Rb2MgMnF6 (Fm-3m)

The starting structure is a calculated one from the Alexandria database (agm004484973).

r2SCAN: meta-GGA DFT (VASP), gave the structure
HSE06: hybrid DFT (VASP), at the r2SCAN geometry
PBEsol: plane-wave DFT (VASP), relaxed for itself
MS2: meta-GGA DFT (GPAW), at the r2SCAN geometry

Computing times, on virtual CPUs of a shared Intel Xeon server
Method | k-points | One run
r2SCAN (VASP) | 5×5×5 | not given
r2SCAN (GPAW) | 5×5×5 | 3.8 min on 4 CPUs
PBEsol (VASP) | 5×5×5 | not given
MS2 (GPAW) | 5×5×5 | 2.5 min on 4 CPUs
r2SCAN-L (VASP) | 5×5×5 | not given
TPSSh (VASP) | 3×3×3 | not given
HSE06 (VASP) | 3×3×3 | not given
One run is the wall time to compute the 10-atom cell from scratch, at fixed geometry with those k-points, plus any analysis of its bands, orbitals and charges, which differs between methods.

The formation energy's elemental references include antiferromagnetic fcc Mn. The spins were started parallel.

The crystal is cubic, Fm-3m (No. 225), with a = 8.275 Å. Its sites are F 24e (0, 0, 0.242); Mg 4a (0, 0, 0); Mn 4b (0, 0, 1/2); Rb 8c (1/4, 1/4, 1/4). Mg has 6 F at 2.01 Å; Mn has 6 F at 2.13 Å.

At 0 K, PBEsol finds no imaginary vibration at the zone centre.

Band gap (eV): r2SCAN gives 4.15, HSE06 gives 5.94, PBEsol gives 2.83, MS2 gives 3.42
Formation energy (eV/atom): r2SCAN gives −3.305, PBEsol gives −2.917
Spin moment per atom (μB): r2SCAN gives 0.50, HSE06 gives 0.50, PBEsol gives 0.50, MS2 gives 0.50
Volume per atom (Å³): r2SCAN gives 14.17, PBEsol gives 14.13
Bulk modulus (GPa): PBEsol gives 72
Harmonic-mean electron mass (m_e): r2SCAN gives 0.480
Shear modulus (GPa): PBEsol gives 38
Debye temperature from elasticity (K): PBEsol gives 406

In r2SCAN the valence edge is mainly Mn d; the conduction edge is mainly Mn s and F s.